Relaxed structures: Sr2BiAsO6

Biaxial strain was applied to Sr2BiAsO6 in the (001) plane. Positive strain is tensile. Indices refer to the conventional cell of the ordered crystal (I4/m). The atoms and the rest of the lattice relaxed, so that the only stress is the imposed one.

Sr2BiAsO6 (I4/m), -1.5% biaxial strain in the (001) plane, relaxed in PBE (VASP):
{"group": "I4/m", "cell": {"a": 5.706, "c": 8.486}, "sites": [["As", "2a", 0, 0, 0], ["Bi", "2b", 0, 0, 0.5], ["O", "4e", 0, 0, 0.2258], ["O", "8h", 0.1567, 0.2866, 0], ["Sr", "4d", 0, 0.5, 0.25]]}

Sr2BiAsO6 (I4/m), -3% biaxial strain in the (001) plane, relaxed in PBE (VASP):
{"group": "I4/m", "cell": {"a": 5.619, "c": 8.587}, "sites": [["As", "2a", 0, 0, 0], ["Bi", "2b", 0, 0, 0.5], ["O", "4e", 0, 0, 0.226], ["O", "8h", 0.152, 0.2908, 0], ["Sr", "4d", 0, 0.5, 0.25]]}

Sr2BiAsO6 (I4/m), -4.5% biaxial strain in the (001) plane, relaxed in PBE (VASP):
{"group": "I4/m", "cell": {"a": 5.532, "c": 8.7}, "sites": [["As", "2a", 0, 0, 0], ["Bi", "2b", 0, 0, 0.5], ["O", "4e", 0, 0, 0.2261], ["O", "8h", 0.1468, 0.2953, 0], ["Sr", "4d", 0, 0.5, 0.25]]}

Sr2BiAsO6 (I4/m), -4.5% biaxial strain in the (001) plane, other dimensions held, relaxed in PBE (VASP):
{"group": "I4/m", "cell": {"a": 5.532, "c": 8.396}, "sites": [["As", "2a", 0, 0, 0], ["Bi", "2b", 0, 0, 0.5], ["O", "4e", 0, 0, 0.2264], ["O", "8h", 0.1507, 0.293, 0], ["Sr", "4d", 0, 0.5, 0.25]]}
